Relaxed structures: Nb3Ru4In

Biaxial strain was applied to Nb3Ru4In in the (0001) plane. Positive strain is tensile. Indices refer to the conventional cell of the ordered crystal (R-3m). On the cubic axes of the simpler crystal in which Nb and In aren't told apart, (0001) is of the type {111}. The atoms and the rest of the lattice relaxed, so that the only stress is the imposed one.

Nb3Ru4In (R-3m), relaxed in r2SCAN+D3(BJ)-ATM:
{"group": "R-3m", "cell": {"a": 4.46, "c": 21.954}, "sites": [["In", "3b", 0, 0, 0.5], ["Nb", "3a", 0, 0, 0], ["Nb", "6c", 0, 0, 0.2491], ["Ru", "6c", 0, 0, 0.1214], ["Ru", "6c", 0, 0, 0.3719]]}

Nb3Ru4In (R-3m), relaxed in HSE06:
{"group": "R-3m", "cell": {"a": 4.442, "c": 21.93}, "sites": [["In", "3b", 0, 0, 0.5], ["Nb", "3a", 0, 0, 0], ["Nb", "6c", 0, 0, 0.2505], ["Ru", "6c", 0, 0, 0.1221], ["Ru", "6c", 0, 0, 0.3732]]}

Nb3Ru4In (R-3m), relaxed in HSE12s:
{"group": "R-3m", "cell": {"a": 4.433, "c": 21.869}, "sites": [["In", "3b", 0, 0, 0.5], ["Nb", "3a", 0, 0, 0], ["Nb", "6c", 0, 0, 0.2507], ["Ru", "6c", 0, 0, 0.1223], ["Ru", "6c", 0, 0, 0.3735]]}

Nb3Ru4In (R-3m), -1.5% biaxial strain in the (0001) plane, relaxed in r2SCAN:
{"group": "R-3m", "cell": {"a": 4.404, "c": 22.339}, "sites": [["In", "3b", 0, 0, 0.5], ["Nb", "3a", 0, 0, 0], ["Nb", "6c", 0, 0, 0.2494], ["Ru", "6c", 0, 0, 0.1211], ["Ru", "6c", 0, 0, 0.3725]]}

Nb3Ru4In (R-3m), -1.5% biaxial strain in the (0001) plane, relaxed in PBEsol:
{"group": "R-3m", "cell": {"a": 4.379, "c": 22.208}, "sites": [["In", "3b", 0, 0, 0.5], ["Nb", "3a", 0, 0, 0], ["Nb", "6c", 0, 0, 0.2494], ["Ru", "6c", 0, 0, 0.1212], ["Ru", "6c", 0, 0, 0.3726]]}

Nb3Ru4In (R-3m), -1.5% biaxial strain in the (0001) plane, relaxed in r2SCAN+D3(BJ)-ATM:
{"group": "R-3m", "cell": {"a": 4.394, "c": 22.286}, "sites": [["In", "3b", 0, 0, 0.5], ["Nb", "3a", 0, 0, 0], ["Nb", "6c", 0, 0, 0.2495], ["Ru", "6c", 0, 0, 0.1215], ["Ru", "6c", 0, 0, 0.3729]]}

Nb3Ru4In (R-3m), -1.5% biaxial strain in the (0001) plane, relaxed in HSE06:
{"group": "R-3m", "cell": {"a": 4.375, "c": 22.239}, "sites": [["In", "3b", 0, 0, 0.5], ["Nb", "3a", 0, 0, 0], ["Nb", "6c", 0, 0, 0.2506], ["Ru", "6c", 0, 0, 0.122], ["Ru", "6c", 0, 0, 0.374]]}

Nb3Ru4In (R-3m), -1.5% biaxial strain in the (0001) plane, relaxed in HSE12s:
{"group": "R-3m", "cell": {"a": 4.366, "c": 22.172}, "sites": [["In", "3b", 0, 0, 0.5], ["Nb", "3a", 0, 0, 0], ["Nb", "6c", 0, 0, 0.2507], ["Ru", "6c", 0, 0, 0.1222], ["Ru", "6c", 0, 0, 0.3742]]}

Nb3Ru4In (R-3m), -0.75% biaxial strain in the (0001) plane, relaxed in r2SCAN:
{"group": "R-3m", "cell": {"a": 4.438, "c": 22.166}, "sites": [["In", "3b", 0, 0, 0.5], ["Nb", "3a", 0, 0, 0], ["Nb", "6c", 0, 0, 0.2492], ["Ru", "6c", 0, 0, 0.1212], ["Ru", "6c", 0, 0, 0.372]]}

Nb3Ru4In (R-3m), -0.75% biaxial strain in the (0001) plane, relaxed in PBEsol:
{"group": "R-3m", "cell": {"a": 4.412, "c": 22.031}, "sites": [["In", "3b", 0, 0, 0.5], ["Nb", "3a", 0, 0, 0], ["Nb", "6c", 0, 0, 0.2492], ["Ru", "6c", 0, 0, 0.1212], ["Ru", "6c", 0, 0, 0.3721]]}

Nb3Ru4In (R-3m), -0.75% biaxial strain in the (0001) plane, relaxed in r2SCAN+D3(BJ)-ATM:
{"group": "R-3m", "cell": {"a": 4.427, "c": 22.114}, "sites": [["In", "3b", 0, 0, 0.5], ["Nb", "3a", 0, 0, 0], ["Nb", "6c", 0, 0, 0.2493], ["Ru", "6c", 0, 0, 0.1215], ["Ru", "6c", 0, 0, 0.3724]]}

Nb3Ru4In (R-3m), -0.75% biaxial strain in the (0001) plane, relaxed in HSE06:
{"group": "R-3m", "cell": {"a": 4.408, "c": 22.08}, "sites": [["In", "3b", 0, 0, 0.5], ["Nb", "3a", 0, 0, 0], ["Nb", "6c", 0, 0, 0.2506], ["Ru", "6c", 0, 0, 0.122], ["Ru", "6c", 0, 0, 0.3736]]}

Nb3Ru4In (R-3m), -0.75% biaxial strain in the (0001) plane, relaxed in HSE12s:
{"group": "R-3m", "cell": {"a": 4.4, "c": 22.015}, "sites": [["In", "3b", 0, 0, 0.5], ["Nb", "3a", 0, 0, 0], ["Nb", "6c", 0, 0, 0.2507], ["Ru", "6c", 0, 0, 0.1223], ["Ru", "6c", 0, 0, 0.3738]]}

Nb3Ru4In (R-3m), +0.75% biaxial strain in the (0001) plane, relaxed in r2SCAN:
{"group": "R-3m", "cell": {"a": 4.505, "c": 21.853}, "sites": [["In", "3b", 0, 0, 0.5], ["Nb", "3a", 0, 0, 0], ["Nb", "6c", 0, 0, 0.2488], ["Ru", "6c", 0, 0, 0.121], ["Ru", "6c", 0, 0, 0.3712]]}

Nb3Ru4In (R-3m), +0.75% biaxial strain in the (0001) plane, relaxed in PBEsol:
{"group": "R-3m", "cell": {"a": 4.479, "c": 21.712}, "sites": [["In", "3b", 0, 0, 0.5], ["Nb", "3a", 0, 0, 0], ["Nb", "6c", 0, 0, 0.2488], ["Ru", "6c", 0, 0, 0.1212], ["Ru", "6c", 0, 0, 0.3713]]}

Nb3Ru4In (R-3m), +0.75% biaxial strain in the (0001) plane, relaxed in r2SCAN+D3(BJ)-ATM:
{"group": "R-3m", "cell": {"a": 4.494, "c": 21.801}, "sites": [["In", "3b", 0, 0, 0.5], ["Nb", "3a", 0, 0, 0], ["Nb", "6c", 0, 0, 0.2488], ["Ru", "6c", 0, 0, 0.1214], ["Ru", "6c", 0, 0, 0.3714]]}

Nb3Ru4In (R-3m), +0.75% biaxial strain in the (0001) plane, relaxed in HSE06:
{"group": "R-3m", "cell": {"a": 4.475, "c": 21.789}, "sites": [["In", "3b", 0, 0, 0.5], ["Nb", "3a", 0, 0, 0], ["Nb", "6c", 0, 0, 0.2504], ["Ru", "6c", 0, 0, 0.1221], ["Ru", "6c", 0, 0, 0.3728]]}

Nb3Ru4In (R-3m), +0.75% biaxial strain in the (0001) plane, relaxed in HSE12s:
{"group": "R-3m", "cell": {"a": 4.466, "c": 21.737}, "sites": [["In", "3b", 0, 0, 0.5], ["Nb", "3a", 0, 0, 0], ["Nb", "6c", 0, 0, 0.2506], ["Ru", "6c", 0, 0, 0.1224], ["Ru", "6c", 0, 0, 0.373]]}

Nb3Ru4In (R-3m), +1.5% biaxial strain in the (0001) plane, relaxed in r2SCAN:
{"group": "R-3m", "cell": {"a": 4.539, "c": 21.712}, "sites": [["In", "3b", 0, 0, 0.5], ["Nb", "3a", 0, 0, 0], ["Nb", "6c", 0, 0, 0.2485], ["Ru", "6c", 0, 0, 0.1209], ["Ru", "6c", 0, 0, 0.3707]]}

Nb3Ru4In (R-3m), +1.5% biaxial strain in the (0001) plane, relaxed in PBEsol:
{"group": "R-3m", "cell": {"a": 4.512, "c": 21.572}, "sites": [["In", "3b", 0, 0, 0.5], ["Nb", "3a", 0, 0, 0], ["Nb", "6c", 0, 0, 0.2485], ["Ru", "6c", 0, 0, 0.1211], ["Ru", "6c", 0, 0, 0.3708]]}

Nb3Ru4In (R-3m), +1.5% biaxial strain in the (0001) plane, relaxed in r2SCAN+D3(BJ)-ATM:
{"group": "R-3m", "cell": {"a": 4.527, "c": 21.66}, "sites": [["In", "3b", 0, 0, 0.5], ["Nb", "3a", 0, 0, 0], ["Nb", "6c", 0, 0, 0.2486], ["Ru", "6c", 0, 0, 0.1212], ["Ru", "6c", 0, 0, 0.371]]}

Nb3Ru4In (R-3m), +1.5% biaxial strain in the (0001) plane, relaxed in HSE06:
{"group": "R-3m", "cell": {"a": 4.508, "c": 21.654}, "sites": [["In", "3b", 0, 0, 0.5], ["Nb", "3a", 0, 0, 0], ["Nb", "6c", 0, 0, 0.2501], ["Ru", "6c", 0, 0, 0.122], ["Ru", "6c", 0, 0, 0.3723]]}

Nb3Ru4In (R-3m), +1.5% biaxial strain in the (0001) plane, relaxed in HSE12s:
{"group": "R-3m", "cell": {"a": 4.499, "c": 21.61}, "sites": [["In", "3b", 0, 0, 0.5], ["Nb", "3a", 0, 0, 0], ["Nb", "6c", 0, 0, 0.2506], ["Ru", "6c", 0, 0, 0.1224], ["Ru", "6c", 0, 0, 0.3727]]}

Nb3Ru4In (R-3m), +1.5% biaxial strain in the (0001) plane, other dimensions held, relaxed in r2SCAN:
{"group": "R-3m", "cell": {"a": 4.539, "c": 22.004}, "sites": [["In", "3b", 0, 0, 0.5], ["Nb", "3a", 0, 0, 0], ["Nb", "6c", 0, 0, 0.2486], ["Ru", "6c", 0, 0, 0.1202], ["Ru", "6c", 0, 0, 0.3704]]}

Nb3Ru4In (R-3m), +1.5% biaxial strain in the (0001) plane, other dimensions held, relaxed in PBEsol:
{"group": "R-3m", "cell": {"a": 4.512, "c": 21.867}, "sites": [["In", "3b", 0, 0, 0.5], ["Nb", "3a", 0, 0, 0], ["Nb", "6c", 0, 0, 0.2487], ["Ru", "6c", 0, 0, 0.1205], ["Ru", "6c", 0, 0, 0.3706]]}

Nb3Ru4In (R-3m), +1.5% biaxial strain in the (0001) plane, other dimensions held, relaxed in r2SCAN+D3(BJ)-ATM:
{"group": "R-3m", "cell": {"a": 4.527, "c": 21.952}, "sites": [["In", "3b", 0, 0, 0.5], ["Nb", "3a", 0, 0, 0], ["Nb", "6c", 0, 0, 0.2487], ["Ru", "6c", 0, 0, 0.1206], ["Ru", "6c", 0, 0, 0.3708]]}

Nb3Ru4In (R-3m), +1.5% biaxial strain in the (0001) plane, other dimensions held, relaxed in HSE06:
{"group": "R-3m", "cell": {"a": 4.508, "c": 21.933}, "sites": [["In", "3b", 0, 0, 0.5], ["Nb", "3a", 0, 0, 0], ["Nb", "6c", 0, 0, 0.2504], ["Ru", "6c", 0, 0, 0.1216], ["Ru", "6c", 0, 0, 0.3723]]}

Nb3Ru4In (R-3m), +1.5% biaxial strain in the (0001) plane, other dimensions held, relaxed in HSE12s:
{"group": "R-3m", "cell": {"a": 4.499, "c": 21.866}, "sites": [["In", "3b", 0, 0, 0.5], ["Nb", "3a", 0, 0, 0], ["Nb", "6c", 0, 0, 0.2508], ["Ru", "6c", 0, 0, 0.1221], ["Ru", "6c", 0, 0, 0.3728]]}
